Relaxed structures: Mo4S5Te3

In Mo4S5Te3, one Mo atom in 16 (site 4 of 4) was replaced by V or Ta. All runs used one cell of 48 atoms, in which the atoms and the lattice relaxed.

Mo4S5Te3 (P3m1), relaxed in r2SCAN+D3(BJ):
{"group": "P3m1", "cell": {"a": 3.296, "c": 26.097}, "sites": [["Mo", "1a", 0, 0, 0.1479], ["Mo", "1a", 0, 0, 0.6117], ["Mo", "1c", "2/3", "1/3", 0.379], ["Mo", "1c", "2/3", "1/3", 0.867], ["S", "1a", 0, 0, 0.3208], ["S", "1a", 0, 0, 0.437], ["S", "1c", "2/3", "1/3", 0.2047], ["S", "1c", "2/3", "1/3", 0.5536], ["S", "1c", "2/3", "1/3", 0.6698], ["Te", "1a", 0, 0, 0.7945], ["Te", "1a", 0, 0, 0.9394], ["Te", "1c", "2/3", "1/3", 0.0746]]}

Mo4S5Te3 (P3m1), relaxed in PBE+D3(BJ):
{"group": "P3m1", "cell": {"a": 3.272, "c": 25.454}, "sites": [["Mo", "1b", "1/3", "2/3", 0.1325], ["Mo", "1b", "1/3", "2/3", 0.6211], ["Mo", "1c", "2/3", "1/3", 0.3869], ["Mo", "1c", "2/3", "1/3", 0.8536], ["S", "1b", "1/3", "2/3", 0.3269], ["S", "1b", "1/3", "2/3", 0.4469], ["S", "1b", "1/3", "2/3", 0.795], ["S", "1c", "2/3", "1/3", 0.5612], ["S", "1c", "2/3", "1/3", 0.6812], ["Te", "1b", "1/3", "2/3", 0.9296], ["Te", "1c", "2/3", "1/3", 0.0575], ["Te", "1c", "2/3", "1/3", 0.2075]]}

V substituting for Mo (site 4 of 4) in Mo4S5Te3 (P3m1), 1 in 16, spin-polarized, relaxed in r2SCAN+D3(BJ):
{"group": "P3m1", "cell": {"a": 6.574, "c": 26.116}, "sites": [["Mo", "1a", 0, 0, 0.3785], ["Mo", "1c", "2/3", "1/3", 0.1484], ["Mo", "1c", "2/3", "1/3", 0.6114], ["Mo", "3d", 0, 0.5, 0.3785], ["Mo", "3d", 0.1667, 0.3334, 0.6114], ["Mo", "3d", 0.1667, 0.3334, 0.1484], ["Mo", "3d", 0.501, 0.002, 0.8673], ["S", "1a", 0, 0, 0.2051], ["S", "1a", 0, 0, 0.5533], ["S", "1a", 0, 0, 0.6695], ["S", "1c", "2/3", "1/3", 0.3204], ["S", "1c", "2/3", "1/3", 0.4366], ["S", "3d", 0, 0.5, 0.2052], ["S", "3d", 0, 0.5, 0.5533], ["S", "3d", 0, 0.5, 0.6696], ["S", "3d", 0.1667, 0.3333, 0.3204], ["S", "3d", 0.1667, 0.3333, 0.4366], ["Te", "1a", 0, 0, 0.075], ["Te", "1c", "2/3", "1/3", 0.7944], ["Te", "1c", "2/3", "1/3", 0.9401], ["Te", "3d", 0, 0.5, 0.0749], ["Te", "3d", 0.1648, 0.3296, 0.7949], ["Te", "3d", 0.1648, 0.3296, 0.9395], ["V", "1a", 0, 0, 0.8673]]}

V substituting for Mo (site 4 of 4) in Mo4S5Te3 (P3m1), 1 in 16, spin-polarized, relaxed in PBE+D3(BJ):
{"group": "P3m1", "cell": {"a": 6.524, "c": 25.471}, "sites": [["Mo", "1a", 0, 0, 0.3783], ["Mo", "1c", "2/3", "1/3", 0.1471], ["Mo", "1c", "2/3", "1/3", 0.6126], ["Mo", "3d", 0, 0.5, 0.3783], ["Mo", "3d", 0.1667, 0.3334, 0.6126], ["Mo", "3d", 0.1667, 0.3335, 0.1472], ["Mo", "3d", 0.5012, 0.0024, 0.8679], ["S", "1a", 0, 0, 0.2057], ["S", "1a", 0, 0, 0.5526], ["S", "1a", 0, 0, 0.6727], ["S", "1c", "2/3", "1/3", 0.3182], ["S", "1c", "2/3", "1/3", 0.4383], ["S", "3d", 0.0001, 0.5001, 0.6728], ["S", "3d", 0.1667, 0.3333, 0.3182], ["S", "3d", "1/6", 0.3333, 0.4383], ["S", "3d", 0.5, 0, 0.5526], ["S", "3d", 0.5, 0, 0.2057], ["Te", "1a", 0, 0, 0.071], ["Te", "1c", "2/3", "1/3", 0.792], ["Te", "1c", "2/3", "1/3", 0.9437], ["Te", "3d", 0.0001, 0.5001, 0.0708], ["Te", "3d", 0.1648, 0.3296, 0.9424], ["Te", "3d", 0.1649, 0.3297, 0.7932], ["V", "1a", 0, 0, 0.8679]]}

Ta substituting for Mo (site 4 of 4) in Mo4S5Te3 (P3m1), 1 in 16, relaxed in r2SCAN+D3(BJ):
{"group": "P3m1", "cell": {"a": 6.583, "c": 26.173}, "sites": [["Mo", "1a", 0, 0, 0.3786], ["Mo", "1c", "2/3", "1/3", 0.1489], ["Mo", "1c", "2/3", "1/3", 0.6108], ["Mo", "3d", 0, 0.5, 0.3786], ["Mo", "3d", 0.0018, 0.5009, 0.8673], ["Mo", "3d", 0.1667, 0.3334, 0.6109], ["Mo", "3d", 0.1667, 0.3334, 0.1489], ["S", "1a", 0, 0, 0.2055], ["S", "1a", 0, 0, 0.5529], ["S", "1a", 0, 0, 0.6689], ["S", "1c", "2/3", "1/3", 0.3206], ["S", "1c", "2/3", "1/3", 0.4365], ["S", "3d", 0.0001, 0.5, 0.2055], ["S", "3d", 0.0001, 0.5001, 0.5529], ["S", "3d", 0.1667, 0.3333, 0.4365], ["S", "3d", 0.1667, 0.3333, 0.3206], ["S", "3d", 0.5001, 0.0003, 0.6689], ["Ta", "1a", 0, 0, 0.8672], ["Te", "1a", 0, 0, 0.0757], ["Te", "1c", "2/3", "1/3", 0.7953], ["Te", "1c", "2/3", "1/3", 0.9391], ["Te", "3d", 0.1684, 0.3368, 0.9414], ["Te", "3d", 0.1685, 0.337, 0.793], ["Te", "3d", 0.5001, 0.0002, 0.0757]]}

Ta substituting for Mo (site 4 of 4) in Mo4S5Te3 (P3m1), 1 in 16, relaxed in PBE+D3(BJ):
{"group": "P3m1", "cell": {"a": 6.537, "c": 25.53}, "sites": [["Mo", "1a", 0, 0, 0.3784], ["Mo", "1c", "2/3", "1/3", 0.1477], ["Mo", "1c", "2/3", "1/3", 0.612], ["Mo", "3d", 0, 0.5, 0.3784], ["Mo", "3d", 0.0025, 0.5013, 0.8679], ["Mo", "3d", 0.1667, 0.3334, 0.6121], ["Mo", "3d", 0.1667, 0.3335, 0.1476], ["S", "1a", 0, 0, 0.2059], ["S", "1a", 0, 0, 0.5523], ["S", "1a", 0, 0, 0.672], ["S", "1c", "2/3", "1/3", 0.3186], ["S", "1c", "2/3", "1/3", 0.4382], ["S", "3d", 0.0001, 0.5001, 0.206], ["S", "3d", 0.0002, 0.5001, 0.5522], ["S", "3d", 0.1667, 0.3333, 0.4382], ["S", "3d", 0.1667, 0.3333, 0.3186], ["S", "3d", 0.5002, 0.0003, 0.672], ["Ta", "1a", 0, 0, 0.8678], ["Te", "1a", 0, 0, 0.0717], ["Te", "1c", "2/3", "1/3", 0.7934], ["Te", "1c", "2/3", "1/3", 0.9422], ["Te", "3d", 0.1683, 0.3367, 0.9446], ["Te", "3d", 0.1685, 0.3369, 0.7909], ["Te", "3d", 0.5001, 0.0003, 0.0716]]}
